Relaxed structures: AlB2N2P

Hydrostatic pressure was applied to AlB2N2P. The atoms and the lattice relaxed at each pressure.

AlB2N2P (I-4m2), relaxed in r2SCAN (VASP):
{"group": "I-4m2", "cell": {"a": 2.98, "c": 12.632}, "sites": [["Al", "2a", 0, 0, 0], ["B", "4e", 0, 0, 0.344], ["N", "4f", 0, 0.5, 0.0881], ["P", "2d", 0, 0.5, 0.75]]}

AlB2N2P (I-4m2), relaxed in vdW-DF3-opt1 (Quantum ESPRESSO):
{"group": "I-4m2", "cell": {"a": 2.984, "c": 12.694}, "sites": [["Al", "2a", 0, 0, 0], ["B", "4e", 0, 0, 0.3442], ["N", "4f", 0, 0.5, 0.0888], ["P", "2d", 0, 0.5, 0.75]]}

AlB2N2P (I-4m2), at 5 GPa, relaxed in r2SCAN (VASP):
{"group": "I-4m2", "cell": {"a": 2.958, "c": 12.548}, "sites": [["Al", "2a", 0, 0, 0], ["B", "4e", 0, 0, 0.3442], ["N", "4f", 0, 0.5, 0.0883], ["P", "2d", 0, 0.5, 0.75]]}

AlB2N2P (I-4m2), at 5 GPa, relaxed in PBEsol (GPAW):
{"group": "I-4m2", "cell": {"a": 2.948, "c": 12.593}, "sites": [["Al", "2a", 0, 0, 0], ["B", "4e", 0, 0, 0.3447], ["N", "4f", 0, 0.5, 0.0896], ["P", "2d", 0, 0.5, 0.75]]}

AlB2N2P (I-4m2), at 5 GPa, relaxed in vdW-DF3-opt1 (Quantum ESPRESSO):
{"group": "I-4m2", "cell": {"a": 2.961, "c": 12.606}, "sites": [["Al", "2a", 0, 0, 0], ["B", "4e", 0, 0, 0.3444], ["N", "4f", 0, 0.5, 0.089], ["P", "2d", 0, 0.5, 0.75]]}

AlB2N2P (I-4m2), at 5 GPa, relaxed in LDA (SIESTA):
{"group": "I-4m2", "cell": {"a": 2.929, "c": 12.516}, "sites": [["Al", "2a", 0, 0, 0], ["B", "4e", 0, 0, 0.3457], ["N", "4f", 0, 0.5, 0.0888], ["P", "2d", 0, 0.5, 0.75]]}

AlB2N2P (I-4m2), at 10 GPa, relaxed in r2SCAN (VASP):
{"group": "I-4m2", "cell": {"a": 2.938, "c": 12.47}, "sites": [["Al", "2a", 0, 0, 0], ["B", "4e", 0, 0, 0.3445], ["N", "4f", 0, 0.5, 0.0884], ["P", "2d", 0, 0.5, 0.75]]}

AlB2N2P (I-4m2), at 10 GPa, relaxed in PBEsol (GPAW):
{"group": "I-4m2", "cell": {"a": 2.928, "c": 12.515}, "sites": [["Al", "2a", 0, 0, 0], ["B", "4e", 0, 0, 0.345], ["N", "4f", 0, 0.5, 0.0898], ["P", "2d", 0, 0.5, 0.75]]}

AlB2N2P (I-4m2), at 10 GPa, relaxed in vdW-DF3-opt1 (Quantum ESPRESSO):
{"group": "I-4m2", "cell": {"a": 2.939, "c": 12.525}, "sites": [["Al", "2a", 0, 0, 0], ["B", "4e", 0, 0, 0.3447], ["N", "4f", 0, 0.5, 0.0891], ["P", "2d", 0, 0.5, 0.75]]}

AlB2N2P (I-4m2), at 10 GPa, relaxed in LDA (SIESTA):
{"group": "I-4m2", "cell": {"a": 2.909, "c": 12.439}, "sites": [["Al", "2a", 0, 0, 0], ["B", "4e", 0, 0, 0.3459], ["N", "4f", 0, 0.5, 0.0889], ["P", "2d", 0, 0.5, 0.75]]}

AlB2N2P (I-4m2), at 20 GPa, relaxed in r2SCAN (VASP):
{"group": "I-4m2", "cell": {"a": 2.901, "c": 12.331}, "sites": [["Al", "2a", 0, 0, 0], ["B", "4e", 0, 0, 0.3449], ["N", "4f", 0, 0.5, 0.0887], ["P", "2d", 0, 0.5, 0.75]]}

AlB2N2P (I-4m2), at 20 GPa, relaxed in PBEsol (GPAW):
{"group": "I-4m2", "cell": {"a": 2.89, "c": 12.376}, "sites": [["Al", "2a", 0, 0, 0], ["B", "4e", 0, 0, 0.3454], ["N", "4f", 0, 0.5, 0.09], ["P", "2d", 0, 0.5, 0.75]]}

AlB2N2P (I-4m2), at 20 GPa, relaxed in vdW-DF3-opt1 (Quantum ESPRESSO):
{"group": "I-4m2", "cell": {"a": 2.901, "c": 12.38}, "sites": [["Al", "2a", 0, 0, 0], ["B", "4e", 0, 0, 0.3451], ["N", "4f", 0, 0.5, 0.0894], ["P", "2d", 0, 0.5, 0.75]]}

AlB2N2P (I-4m2), at 20 GPa, relaxed in LDA (SIESTA):
{"group": "I-4m2", "cell": {"a": 2.873, "c": 12.301}, "sites": [["Al", "2a", 0, 0, 0], ["B", "4e", 0, 0, 0.3463], ["N", "4f", 0, 0.5, 0.0891], ["P", "2d", 0, 0.5, 0.75]]}
